Relaxed structures: RuZn4

In RuZn4, one Zn atom in 20 was replaced by Al or Cd. All runs used one cell of 25 atoms, in which the atoms and the lattice relaxed.

RuZn4 (I4/m), relaxed in PBEsol:
{"group": "I4/m", "cell": {"a": 6.243, "c": 3.45}, "sites": [["Ru", "2a", 0, 0, 0], ["Zn", "8h", 0.1043, 0.2978, 0.5]]}

RuZn4 (I4/m), relaxed in HSE06:
{"group": "I4/m", "cell": {"a": 6.373, "c": 3.447}, "sites": [["Ru", "2a", 0, 0, 0], ["Zn", "8h", 0.1041, 0.2934, 0.5]]}

RuZn4 (I4/m), relaxed in HISS:
{"group": "I4/m", "cell": {"a": 6.34, "c": 3.433}, "sites": [["Ru", "2a", 0, 0, 0], ["Zn", "8h", 0.1039, 0.2933, 0.5]]}

Al substituting for Zn in RuZn4 (I4/m), 1 in 20, relaxed in r2SCAN:
25
Lattice="-0.028 6.3184 0 6.3095 -0.0281 0 -3.1688 3.1733 -8.5592" pbc="T T T"
Zn 1.277 3.791 -6.864
Ru -0.036 6.284 -6.888
Zn 2.47 7.6 -6.857
Zn 3.743 5.052 -6.798
Zn -1.304 8.801 -6.816
Ru 3.145 3.138 -5.131
Zn -0.672 4.433 -5.143
Zn 1.838 5.653 -5.136
Zn -1.899 6.976 -5.126
Zn 0.631 8.182 -5.137
Zn 2.497 1.26 -3.417
Zn 5.006 2.48 -3.423
Zn 1.27 3.803 -3.433
Zn 3.8 5.009 -3.422
Ru -0.023 6.311 -3.429
Zn 0.602 1.907 -1.761
Zn 4.446 0.618 -1.695
Ru 3.132 3.11 -1.671
Zn 5.639 4.427 -1.703
Zn 1.864 5.627 -1.743
Ru 0.086 0.035 0
Al 2.426 1.336 0
Zn 5.046 2.49 0
Zn 1.243 3.833 0
Zn 3.772 5.034 0

Al substituting for Zn in RuZn4 (I4/m), 1 in 20, relaxed in PBEsol:
25
Lattice="-0.0282 6.2592 0 6.2519 -0.0282 0 -3.14 3.1437 -8.614" pbc="T T T"
Zn 1.263 3.759 -6.904
Ru -0.034 6.227 -6.934
Zn 2.444 7.524 -6.897
Zn -1.292 8.714 -6.86
Zn 3.71 5.008 -6.842
Ru 3.116 3.108 -5.163
Zn -0.669 4.389 -5.177
Zn 1.823 5.598 -5.168
Zn -1.885 6.912 -5.159
Zn 0.626 8.108 -5.169
Zn 1.255 3.768 -3.455
Ru -0.024 6.252 -3.451
Zn 2.471 1.246 -3.437
Zn 4.963 2.454 -3.446
Zn 3.766 4.965 -3.445
Zn 0.598 1.892 -1.772
Zn 1.848 5.57 -1.753
Zn 4.403 0.615 -1.71
Ru 3.106 3.084 -1.68
Zn 5.584 4.381 -1.717
Ru 0.08 0.032 0
Al 2.401 1.319 0
Zn 5.006 2.463 0
Zn 1.228 3.803 0
Zn 3.747 4.991 0

Al substituting for Zn in RuZn4 (I4/m), 1 in 20, relaxed in HSE06:
25
Lattice="-0.0333 6.4214 0 6.4045 -0.0334 0 -3.2189 3.2274 -8.5142" pbc="T T T"
Ru -0.05 6.373 -6.856
Zn 1.317 3.847 -6.838
Zn 3.793 5.112 -6.758
Zn 2.511 7.748 -6.824
Zn -1.35 8.957 -6.78
Ru 3.192 3.187 -5.104
Zn -0.686 4.527 -5.11
Zn 1.834 5.744 -5.113
Zn -1.905 7.088 -5.099
Zn 0.632 8.289 -5.117
Zn 2.533 1.299 -3.404
Zn 5.053 2.516 -3.401
Zn 1.314 3.86 -3.415
Zn 3.851 5.061 -3.397
Ru -0.027 6.414 -3.41
Zn 0.608 1.918 -1.756
Zn 4.535 0.619 -1.677
Ru 3.169 3.146 -1.658
Zn 5.73 4.521 -1.69
Zn 1.869 5.73 -1.734
Ru 0.098 0.044 0
Al 2.449 1.386 0
Zn 5.096 2.532 0
Zn 1.283 3.9 0
Zn 3.821 5.077 0

Al substituting for Zn in RuZn4 (I4/m), 1 in 20, relaxed in HISS:
25
Lattice="-0.0272 6.3738 0 6.3673 -0.0273 0 -3.1973 3.2006 -8.5038" pbc="T T T"
Zn 1.313 3.82 -6.827
Zn 3.776 5.074 -6.751
Ru -0.043 6.328 -6.847
Zn 2.502 7.693 -6.814
Zn -1.336 8.89 -6.773
Ru 3.177 3.166 -5.097
Zn -0.677 4.494 -5.104
Zn 1.83 5.704 -5.106
Zn -1.888 7.033 -5.093
Zn 0.635 8.228 -5.111
Zn 2.52 1.293 -3.4
Zn 5.027 2.503 -3.398
Zn 1.309 3.832 -3.41
Zn 3.832 5.027 -3.393
Ru -0.02 6.367 -3.406
Zn 0.606 1.901 -1.752
Zn 4.51 0.619 -1.677
Ru 3.154 3.128 -1.657
Zn 5.699 4.492 -1.689
Zn 1.861 5.689 -1.73
Ru 0.091 0.041 0
Al 2.441 1.383 0
Zn 5.069 2.518 0
Zn 1.28 3.871 0
Zn 3.806 5.042 0

Cd substituting for Zn in RuZn4 (I4/m), 1 in 20, relaxed in r2SCAN:
25
Lattice="0.0276 6.342 0 6.3257 0.0275 0 -3.1491 3.1572 -8.6595" pbc="T T T"
Zn 1.35 3.852 -6.864
Zn 3.795 5.084 -6.898
Ru 0.043 6.388 -6.873
Zn 2.537 7.648 -6.912
Zn -1.286 8.78 -6.877
Ru 3.181 3.186 -5.179
Zn -0.643 4.469 -5.222
Zn 1.915 5.716 -5.163
Zn 4.458 7.011 -5.161
Zn 0.708 8.234 -5.181
Zn -1.261 2.531 -3.496
Zn 1.282 3.826 -3.498
Zn 3.858 5.077 -3.479
Ru 0.032 6.343 -3.48
Zn 2.507 1.312 -3.437
Zn 4.499 0.695 -1.795
Zn 0.618 1.899 -1.762
Ru 3.192 3.231 -1.786
Zn 1.864 5.622 -1.783
Zn 5.686 4.491 -1.747
Cd 2.548 1.217 0
Zn 5.054 2.552 0
Zn 1.318 3.847 0
Zn 3.863 5.034 0
Ru 6.309 6.358 0

Cd substituting for Zn in RuZn4 (I4/m), 1 in 20, relaxed in PBEsol:
25
Lattice="0.0347 6.2924 0 6.269 0.0347 0 -3.1171 3.1288 -8.6879" pbc="T T T"
Zn 1.336 3.824 -6.888
Zn 3.771 5.051 -6.923
Ru 0.05 6.334 -6.89
Zn 2.522 7.588 -6.935
Zn -1.259 8.713 -6.903
Ru 3.156 3.165 -5.193
Zn -0.637 4.428 -5.236
Zn 1.912 5.668 -5.181
Zn 4.421 6.967 -5.181
Zn 0.714 8.176 -5.199
Zn 2.48 1.299 -3.452
Zn -1.24 2.505 -3.506
Zn 1.269 3.803 -3.507
Zn 3.831 5.048 -3.489
Ru 0.039 6.294 -3.495
Zn 4.453 0.695 -1.8
Zn 0.62 1.887 -1.765
Ru 3.167 3.205 -1.798
Zn 5.639 4.46 -1.752
Zn 1.858 5.584 -1.784
Cd 2.529 1.213 0
Zn 5.015 2.538 0
Zn 1.308 3.818 0
Zn 3.832 4.997 0
Ru 6.259 6.316 0

Cd substituting for Zn in RuZn4 (I4/m), 1 in 20, relaxed in HSE06:
25
Lattice="0.0184 6.4314 0 6.4166 0.0184 0 -3.1991 3.2065 -8.6387" pbc="T T T"
Zn 1.383 3.901 -6.857
Zn 3.848 5.121 -6.883
Ru 0.033 6.481 -6.869
Zn 2.559 7.775 -6.899
Zn -1.335 8.91 -6.863
Ru 3.221 3.226 -5.173
Zn -0.652 4.561 -5.207
Zn 1.903 5.795 -5.156
Zn -1.875 7.084 -5.152
Zn 0.701 8.324 -5.166
Zn 5.102 2.588 -3.482
Zn 1.324 3.878 -3.487
Zn 3.9 5.117 -3.472
Ru 0.021 6.432 -3.465
Zn 2.547 1.354 -3.432
Zn 4.582 0.694 -1.782
Zn 0.63 1.896 -1.755
Ru 3.232 3.274 -1.77
Zn 1.864 5.704 -1.775
Zn 5.758 4.569 -1.74
Cd 2.582 1.243 0
Zn 5.095 2.576 0
Zn 1.352 3.894 0
Zn 3.906 5.094 0
Ru 6.401 6.438 0

Cd substituting for Zn in RuZn4 (I4/m), 1 in 20, relaxed in HISS:
25
Lattice="0.0136 6.3939 0 6.3777 0.0136 0 -3.182 3.1901 -8.6229" pbc="T T T"
Zn 3.822 5.089 -6.871
Ru 0.027 6.442 -6.855
Zn 2.539 7.728 -6.886
Zn -1.335 8.863 -6.851
Zn 1.372 3.875 -6.845
Ru 3.198 3.205 -5.164
Zn -0.649 4.533 -5.196
Zn 0.689 8.275 -5.156
Zn 1.885 5.759 -5.148
Zn -1.867 7.044 -5.144
Zn 5.067 2.569 -3.475
Zn 1.315 3.854 -3.479
Zn 3.871 5.085 -3.466
Ru 0.016 6.395 -3.459
Zn 2.533 1.343 -3.427
Zn 4.554 0.685 -1.778
Zn 0.627 1.885 -1.752
Ru 3.209 3.251 -1.768
Zn 1.847 5.673 -1.772
Zn 5.721 4.538 -1.737
Cd 2.567 1.234 0
Zn 5.064 2.561 0
Zn 1.342 3.873 0
Zn 3.875 5.058 0
Ru 6.356 6.396 0
